Relaxed structures: Pd2TeSe2S

Films of Pd2TeSe2S with (100) faces were cut to different thicknesses. Each has the bulk's composition, and bare surfaces. Indices refer to the conventional cell of the ordered crystal (P21). The in-plane lattice was held at the bulk's, and all atoms relaxed.

Pd2TeSe2S (P21), relaxed in PBEsol:
{"group": "P2_1", "cell": {"a": 5.983, "b": 5.853, "c": 7.191, "beta": 91.35}, "sites": [["Pd", "2a", 0.2408, 0.5049, 0.0052], ["Pd", "2a", 0.241, 0.0105, 0.4841], ["S", "2a", 0.1314, 0.8845, 0.9229], ["Se", "2a", 0.1325, 0.3841, 0.6195], ["Se", "2a", 0.3654, 0.1091, 0.0906], ["Te", "2a", 0.3671, 0.6069, 0.3843]]}

The (100) surface of Pd2TeSe2S (P21), 6.1 Å film, relaxed in PBEsol:
12
Lattice="5.8542 0 0 0 7.1863 0 0 0 17.4818" pbc="T T F"
Te 0.767 4.371 6.226
Se 3.715 6.235 6.455
Pd 2.954 4.171 7.498
Pd 0.011 6.442 7.532
S 2.162 0.075 7.811
Se 5.028 3.036 7.787
Se 2.1 3.771 9.695
S 5.089 6.733 9.671
Pd 2.938 0.365 9.95
Pd 0.027 2.637 9.984
Se 0.788 0.572 11.027
Te 3.694 2.436 11.256

The (100) surface of Pd2TeSe2S (P21), 12.2 Å film, relaxed in PBEsol:
24
Lattice="5.8542 0 0 0 7.1863 0 0 0 23.5964" pbc="T T F"
Te 0.779 4.419 6.283
Se 3.73 6.299 6.596
Pd 3.057 4.02 7.318
Pd 0.081 6.57 7.552
Se 5.164 2.895 7.81
S 2.243 0.16 8.006
Se 2.163 4.083 9.57
S 5.1 6.451 9.702
Pd 5.824 3.216 10.174
Pd 2.887 7.006 10.266
Se 0.589 0.441 11.049
Te 3.507 2.488 11.048
Te 0.58 4.13 12.549
Se 3.516 6.176 12.547
Pd 5.814 6.797 13.33
Pd 2.897 3.401 13.423
S 2.173 0.166 13.894
Se 5.09 2.534 14.026
S 5.171 6.457 15.591
Se 2.237 3.722 15.787
Pd 3.009 0.047 16.045
Pd 0.129 2.598 16.278
Se 0.803 0.318 17
Te 3.706 2.198 17.313

The (100) surface of Pd2TeSe2S (P21), 18.3 Å film, relaxed in PBEsol:
36
Lattice="5.8542 0 0 0 7.1863 0 0 0 29.7111" pbc="T T F"
Te 0.801 4.469 6.338
Se 3.759 6.347 6.719
Pd 3.082 4.037 7.357
Pd 0.108 6.585 7.684
Se 5.194 2.904 7.825
S 2.272 0.168 8.146
Se 2.184 4.117 9.615
S 5.126 6.411 9.835
Pd 5.849 3.209 10.187
Pd 2.908 6.981 10.407
Te 3.529 2.459 11.016
Se 0.605 0.428 11.167
Te 0.574 4.061 12.574
Se 3.537 6.218 12.711
Pd 2.909 3.296 13.385
Pd 5.845 6.844 13.455
S 2.214 0.234 14.088
Se 5.118 2.423 14.081
Se 2.191 4.005 15.63
S 5.141 6.194 15.623
Pd 5.836 3.132 16.326
Pd 2.918 6.77 16.256
Se 0.61 0.209 17
Te 3.501 2.367 17.137
Se 3.532 5.999 18.544
Te 0.602 3.968 18.695
Pd 5.835 6.633 19.304
Pd 2.922 3.219 19.524
S 2.199 0.016 19.876
Se 5.111 2.311 20.096
S 5.2 6.26 21.565
Se 2.267 3.524 21.886
Pd 3.035 7.029 22.027
Pd 0.155 2.391 22.354
Se 0.832 0.081 22.992
Te 3.729 1.958 23.374
